Relaxed structures: Ta3GeSi5

Films of Ta3GeSi5 with (001) faces were cut to different thicknesses. Each has the bulk's composition, and bare surfaces. Indices refer to the conventional cell of the ordered crystal (C2). On the hexagonal axes of the simpler crystal in which Si and Ge aren't told apart, (001) is of the type {0001}. The in-plane lattice was held at the bulk's, and all atoms relaxed.

The (001) surface of Ta3GeSi5 (C2), 6.6 Å film, relaxed in PBEsol (VASP):
9
Lattice="4.7964 -0.0001 0 -2.3922 4.1504 0 0 0 17.4384" pbc="T T F"
Si 3.542 0.776 6.396
Si -1.129 3.437 6.453
Ta 1.196 2.059 6.592
Si 1.118 0.657 8.719
Ta 3.581 2.077 8.719
Ge 1.244 3.494 8.719
Ta 2.371 0.022 10.847
Si 0.005 1.469 10.985
Si 2.436 2.695 11.042

The (001) surface of Ta3GeSi5 (C2), 13.2 Å film, relaxed in PBEsol (VASP):
18
Lattice="4.7964 -0.0001 0 -2.3922 4.1504 0 0 0 24.0222" pbc="T T F"
Si 3.551 0.808 6.364
Si -1.144 3.428 6.431
Ta 1.194 2.064 6.578
Si 1.13 0.669 8.689
Ta 3.587 2.084 8.728
Ge 1.235 3.502 8.68
Ta 2.379 0.018 10.922
Si -0.002 1.342 10.902
Si 2.402 2.829 10.928
Si 3.636 0.689 13.094
Ta 1.192 2.078 13.1
Si -1.248 3.505 13.12
Si 1.128 0.671 15.333
Ta 3.585 2.088 15.294
Ge 1.24 3.492 15.342
Ta 2.368 0.027 17.444
Si -0.016 1.471 17.591
Si 2.463 2.696 17.659

The (001) surface of Ta3GeSi5 (C2), 19.8 Å film, relaxed in PBEsol (VASP):
27
Lattice="4.7964 -0.0001 0 -2.3922 4.1504 0 0 0 30.6061" pbc="T T F"
Si 3.555 0.812 6.361
Si -1.145 3.426 6.432
Ta 1.197 2.063 6.578
Si 1.13 0.666 8.687
Ta 3.586 2.082 8.729
Ge 1.234 3.501 8.677
Ta 2.379 0.02 10.923
Si 0.004 1.344 10.893
Si 2.398 2.832 10.92
Si 3.651 0.702 13.075
Ta 1.193 2.079 13.092
Si -1.263 3.499 13.105
Si 1.137 0.681 15.303
Ta 3.585 2.092 15.303
Ge 1.227 3.497 15.303
Ta 2.375 0.028 17.514
Si -0.019 1.342 17.501
Si 2.416 2.845 17.532
Si 3.63 0.694 19.686
Ta 1.188 2.087 19.683
Si -1.249 3.518 19.713
Si 1.121 0.682 21.919
Ta 3.577 2.097 21.877
Ge 1.234 3.501 21.929
Ta 2.364 0.04 24.028
Si -0.024 1.481 24.174
Si 2.462 2.707 24.245
